Magnetic moments of Er2Ni21B6 (Fm-3m)

The starting structure is Materials Project mp-1193830.

VASP relaxed the atoms and the lattice in PBE, with PBE PAW potentials (B, Ni_pv, Er_3), a 520 eV cutoff, Gaussian smearing of 0.1 eV and 4×4×4 k-points along the computed cell's own vectors. The spins are collinear and spin–orbit coupling is left out, so no moment has an orbital part. An atom's moment is the part within a sphere round it, so the atoms' moments needn't add up to the cell's.

Computing times, on virtual CPUs of a shared server
Method | k-points | Work | Runs | Total CPU time
PBE (VASP) | 4×4×4 | 1 cell of 29 atoms, relaxed | 2 | 1.7 h
A total includes any relaxation, mostly from another method's geometry, and further runs for band edges, spin states, other properties or references, whose cells and meshes can differ.

The 4f electrons of Er are frozen in the core, as in Er³⁺, so no computed moment includes theirs. By Hund's rules the free ion has 9 μB, from spin and orbit together, and a crystal's field can lower that. The PBE formation energy is against the pure elements, each relaxed by the same method, and has no fitted corrections. In a test on known compounds, such values lay typically 0.05 eV per atom from measured enthalpies, and over 0.18 in one case of ten. It doesn't show whether the crystal is stable against other compounds.

Property | Method and value
Net spin moment of the 29-atom cell, without the 4f electrons of Er | PBE gives 0.00 μB
Formation energy | PBE gives −0.351 eV/atom
Volume | PBE gives 10.37 Å³ per atom

In PBE the state given has no atom with a moment of 0.1 μB or more, and no gap or one of under 0.1 eV. Its spins started with sizes of 1.5 μB on Ni. The crystal was relaxed from a start with parallel spins. No antiparallel start was tried, and one might keep its moments. The relaxation kept the symmetry of the atoms and their starting spins. Any distortions of under 0.02 Å were then averaged out.

The crystal is cubic, Fm-3m (No. 225), with a = 10.636 Å. These and the sites are of the conventional cell, and the computed one has 29 atoms.

Element | Site | Position | Spin moment in PBE, without the 4f electrons of Er (μB)
B | 24e | 0, 0, 0.2703 | 0.00
Ni | 4a | 0, 0, 0 | 0.00
Ni | 32f | 0.1124, 0.1124, 0.3876 | 0.00
Ni | 48h | 0, 0.1685, 0.1685 | 0.00
Er | 8c | 1/4, 1/4, 1/4 | 0.00